La6Cd3In (Pmm2)

This crystal was derived from La3In2 (Immm) by replacing 75% of the In by Tl in an ordered pattern, then replacing Tl by Cd.

How was it computed?
The geometry is from PBEsol (420 eV cutoff) under symmetry constraints. Values from the hybrid HSE06 and the machine-learned potential PET-MAD-S 1.6 follow a separate relaxation.

Computing times, on virtual CPUs of a shared AMD EPYC server
Method | k-points | One run
PBEsol | 6×4×4 | 1.8 min on 1 CPU
r2SCAN | 6×4×4 | 2.7 min on 1 CPU
HSE06 | 6×4×4 | 3.2 min on 16 CPUs
HISS | 6×4×4 | 2.8 min on 12 CPUs
PET-MAD-S 1.6 | n/a | under 1 s on 1 CPU
One run is the wall time to compute the 10-atom cell from scratch, at fixed geometry with those k-points, plus any analysis of its bands, orbitals and charges, which differs between methods.

A machine-learned potential finds that this structure, once disturbed, distorts and gains at least 6 meV per atom. HSE06 tends to make a metal's bands too wide and its moments too large, so a GGA is often nearer to measurement. The density of states is a broadened average over interpolated bands, and can be 20% or more from the value at the Fermi level itself.

Where are the atoms?
The crystal is orthorhombic (Pmm2). Its primitive cell in extended XYZ format, in Å:
10
Lattice="0 -5.1793 0 0 0 -7.4373 7.8225 0 0" pbc="T T T"
Cd 3.911 0 -5.986
Cd 0 -2.59 -2.227
Cd 3.911 0 -1.477
In 0 -2.59 -5.178
La 0 0 -7.374
La 3.911 -2.59 -3.807
La 2.38 -2.59 -0.019
La 6.275 0 -3.69
La 1.548 0 -3.69
La 5.442 -2.59 -0.019

What is known of its stability?
At 0 K, PBEsol finds almost no stiffness against one strain, though r2SCAN in a DFT program finds no imaginary vibration at the zone centre.

What does the calculation predict?
Property | PBEsol | HSE06 | PET-MAD-S 1.6
Formation energy (eV/atom) | −0.249 | −0.326 | −0.344
Volume per atom (Å³) | 30.13 | 32.32 | 30.70
Bulk modulus (GPa) | n/a | n/a | 46
Density of states at E_F (states/eV per atom) | 1.23 | 0.87 | n/a
Shear modulus (GPa) | n/a | n/a | 17

It has no band gap in PBEsol, and the states at the Fermi level are mainly La d. It has none in HSE06 or HISS either.